CrGaSe3 (Cmc21)

The starting structure is a calculated one from the Alexandria database (agm005901171).

Method
We optimised the atoms and lattice with plane-wave r2SCAN+rVV10 in our DFT code, keeping the symmetry. We then ran the hybrid HSE06 (VASP) on the result. For comparison we relaxed it with rVV10 (our DFT code).

Computing times, on virtual CPUs of a shared Intel Xeon server
Method | k-points | One run
r2SCAN+rVV10 (our DFT code) | 7×4×7 | 2.2 min on 12 CPUs
r2SCAN+rVV10 (VASP) | 7×4×7 | not given
rVV10 (our DFT code) | 7×4×7 | 2.6 min on 12 CPUs
r2SCAN+rVV10 (our DFT code, second run) | 7×4×7 | 6 min on 4 CPUs
sX-LDA (VASP) | 4×2×4 | not given
HSE06 (VASP) | 4×2×4 | not given
PBEsol+DMFT (w2dynamics) | 10×6×10 | not given
One run is the wall time to compute the 10-atom cell from scratch, at fixed geometry with those k-points, plus any analysis of its bands, orbitals and charges, which differs between methods. DMFT's k-points and times are for primitive cells, which can have fewer atoms, and one run covers its bands and all the iterations of its loop.

Bulk CrGaSe3 was computed with parallel spins. At its relaxed geometry under rVV10, the lower of two antiparallel starts ends within 15 meV per magnetic atom, so the true order is left open. A review of the runs doubts the band gap from HSE06 (VASP) and sX-LDA (VASP), as the run may have ended in a false, metastable or unconverged electronic or spin state.

Structure
The crystal is orthorhombic (Cmc21). Its primitive cell in extended XYZ format, in Å:
10
Lattice="-3.7716 0 0 0 0 -6.1527 -1.8858 -9.6349 0" pbc="T T T"
Cr -1.886 -3.3 -2.682
Cr -3.772 -6.335 -5.758
Ga -1.886 -7.325 -3.084
Ga -3.772 -2.31 -0.008
Se -1.886 -7.576 -0.746
Se -3.772 -2.059 -3.822
Se -1.886 -5.248 -4.359
Se -3.772 -4.387 -1.282
Se -1.886 -1.266 -1.088
Se -3.772 -8.369 -4.164

Cr has 6 Se at 2.53 to 2.59 Å; Ga has 4 Se at 2.35 to 2.44 Å.

Properties
Property | r2SCAN+rVV10 | HSE06 | rVV10
Band gap (eV) | 0.75 | 1.14 | 0.52
Formation energy (eV/atom) | −0.772 | n/a | −0.512
Spin moment per atom (μB) | 0.60 | 0.60 | 0.60
Volume per atom (Å³) | 22.36 | n/a | 23.10
Bulk modulus (GPa) | n/a | n/a | 41
Harmonic-mean electron mass (m_e) | 0.771 | n/a | n/a

In r2SCAN+rVV10 the valence edge is mainly Se p; the conduction edge is mainly Cr d. In VASP, r2SCAN+rVV10 gives a band gap of 0.66 eV. Dynamical mean-field theory (PBEsol+DMFT in w2dynamics; U = 4.5 eV and J = 0.7 eV on Cr d; a static U of 3 eV on Se p) describes the paramagnet at 600 K. Such results depend on U and J, and a gap is typically 0.6 eV off. The paramagnet is an insulator, whose states are 29% Cr d just below the gap and 58% just above. It has a gap of about 1.0 eV and unscreened d moments of up to 3.2 μB.

Stability
At 0 K, rVV10 finds no imaginary vibration at the zone centre.